Relaxed structures: TiMo4

Biaxial strain was applied to TiMo4 in the (010) plane. Positive strain is tensile. Indices refer to the conventional cell of the ordered crystal (C2/m). On the cubic axes of the simpler crystal in which Ti and Mo aren't told apart, (010) is of the type {110}. The atoms and the rest of the lattice relaxed, so that the only stress is the imposed one.

TiMo4 (C2/m), +1% biaxial strain in the (010) plane, relaxed in r2SCAN (VASP):
{"group": "C2/m", "cell": {"a": 13.014, "b": 4.384, "c": 2.804, "beta": 98.01}, "sites": [["Mo", "4i", 0.1014, 0.5, 0.4123], ["Mo", "4i", 0.1994, 0, 0.7916], ["Ti", "2a", 0, 0, 0]]}

TiMo4 (C2/m), +1% biaxial strain in the (010) plane, relaxed in PBEsol (VASP):
{"group": "C2/m", "cell": {"a": 12.92, "b": 4.355, "c": 2.774, "beta": 97.97}, "sites": [["Mo", "4i", 0.101, 0.5, 0.4095], ["Mo", "4i", 0.1994, 0, 0.7927], ["Ti", "2a", 0, 0, 0]]}

TiMo4 (C2/m), +2% biaxial strain in the (010) plane, relaxed in r2SCAN (VASP):
{"group": "C2/m", "cell": {"a": 13.143, "b": 4.343, "c": 2.831, "beta": 98.01}, "sites": [["Mo", "4i", 0.1016, 0.5, 0.4135], ["Mo", "4i", 0.1994, 0, 0.7922], ["Ti", "2a", 0, 0, 0]]}

TiMo4 (C2/m), +2% biaxial strain in the (010) plane, relaxed in PBEsol (VASP):
{"group": "C2/m", "cell": {"a": 13.048, "b": 4.314, "c": 2.801, "beta": 97.97}, "sites": [["Mo", "4i", 0.1012, 0.5, 0.4105], ["Mo", "4i", 0.1994, 0, 0.7931], ["Ti", "2a", 0, 0, 0]]}

TiMo4 (C2/m), +3% biaxial strain in the (010) plane, relaxed in r2SCAN (VASP):
{"group": "C2/m", "cell": {"a": 13.272, "b": 4.302, "c": 2.859, "beta": 98.01}, "sites": [["Mo", "4i", 0.1019, 0.5, 0.4148], ["Mo", "4i", 0.1993, 0, 0.7925], ["Ti", "2a", 0, 0, 0]]}

TiMo4 (C2/m), +3% biaxial strain in the (010) plane, relaxed in PBEsol (VASP):
{"group": "C2/m", "cell": {"a": 13.175, "b": 4.274, "c": 2.829, "beta": 97.97}, "sites": [["Mo", "4i", 0.1014, 0.5, 0.4115], ["Mo", "4i", 0.1994, 0, 0.7935], ["Ti", "2a", 0, 0, 0]]}

TiMo4 (C2/m), +3% biaxial strain in the (010) plane, other dimensions held, relaxed in r2SCAN (VASP):
{"group": "C2/m", "cell": {"a": 13.272, "b": 4.427, "c": 2.859, "beta": 98.01}, "sites": [["Mo", "4i", 0.1022, 0.5, 0.4151], ["Mo", "4i", 0.1995, 0, 0.7908], ["Ti", "2a", 0, 0, 0]]}

TiMo4 (C2/m), +3% biaxial strain in the (010) plane, other dimensions held, relaxed in PBEsol (VASP):
{"group": "C2/m", "cell": {"a": 13.175, "b": 4.397, "c": 2.829, "beta": 97.97}, "sites": [["Mo", "4i", 0.1018, 0.5, 0.4121], ["Mo", "4i", 0.1996, 0, 0.792], ["Ti", "2a", 0, 0, 0]]}
